Relaxed structures: Mg5ZnSe6

In Mg5ZnSe6, one Zn atom in 4 was replaced by Li, Ga or In. All runs used one cell of 48 atoms, in which the atoms and the lattice relaxed.

Ga substituting for Zn in Mg5ZnSe6 (P4/mmm), 1 in 4, relaxed in PBEsol:
{"group": "I4/mmm", "cell": {"a": 7.667, "c": 32.662}, "sites": [["Ga", "2a", 0, 0, 0], ["Mg", "4e", 0, 0, 0.167], ["Mg", "4e", 0, 0, 0.3338], ["Mg", "8f", 0.25, 0.25, 0.25], ["Mg", "8g", 0, 0.5, 0.1661], ["Mg", "16m", 0.2495, 0.2495, 0.4171], ["Se", "4d", 0, 0.5, 0.25], ["Se", "4e", 0, 0, 0.0837], ["Se", "4e", 0, 0, 0.2502], ["Se", "4e", 0, 0, 0.4172], ["Se", "8g", 0, 0.5, 0.081], ["Se", "8h", 0.2482, 0.2482, 0.5], ["Se", "16m", 0.25, 0.25, 0.3337], ["Zn", "2b", 0, 0, 0.5], ["Zn", "4c", 0, 0.5, 0]]}

In substituting for Zn in Mg5ZnSe6 (P4/mmm), 1 in 4, relaxed in PBEsol:
{"group": "I4/mmm", "cell": {"a": 7.687, "c": 32.788}, "sites": [["In", "2a", 0, 0, 0], ["Mg", "4e", 0, 0, 0.1684], ["Mg", "4e", 0, 0, 0.3335], ["Mg", "8f", 0.25, 0.25, 0.25], ["Mg", "8g", 0, 0.5, 0.1663], ["Mg", "16m", 0.2485, 0.2485, 0.4165], ["Se", "4d", 0, 0.5, 0.25], ["Se", "4e", 0, 0, 0.0859], ["Se", "4e", 0, 0, 0.2504], ["Se", "4e", 0, 0, 0.4161], ["Se", "8g", 0, 0.5, 0.0814], ["Se", "8h", 0.2422, 0.2422, 0.5], ["Se", "16m", 0.25, 0.25, 0.1666], ["Zn", "2b", 0, 0, 0.5], ["Zn", "4c", 0, 0.5, 0]]}
